Relaxed structures: Pt3TeSSe4

In Pt3TeSSe4, every Pt atom was replaced by Sn or Hf. Each began in the structure of Pt3TeSSe4, and the atoms and the lattice relaxed within its symmetry.

Pt3TeSSe4 (Cm), relaxed in PBEsol (GPAW):
{"group": "Cm", "cell": {"a": 6.548, "b": 11.345, "c": 4.898, "beta": 90.73}, "sites": [["Pt", "2a", 0.0083, 0, 0.0065], ["Pt", "4b", 0.4959, 0.1659, 0.0061], ["S", "2a", 0.3419, 0, 0.2368], ["Se", "4b", 0.162, 0.1691, 0.7492], ["Se", "4b", 0.3327, 0.3358, 0.266], ["Te", "2a", 0.1687, 0.5, 0.7141]]}

Sn3TeSSe4 (Cm), held on the lattice of Pt3TeSSe4, relaxed in PBEsol (GPAW):
{"group": "Cm", "cell": {"a": 6.548, "b": 11.345, "c": 4.898, "beta": 90.73}, "sites": [["S", "2a", 0.3312, 0, 0.2948], ["Se", "4b", 0.1671, 0.1672, 0.692], ["Se", "4b", 0.3374, 0.3339, 0.3159], ["Sn", "2a", 0.0125, 0, 0.0015], ["Sn", "4b", 0.4939, 0.1685, 0.0101], ["Te", "2a", 0.1595, 0.5, 0.6677]]}
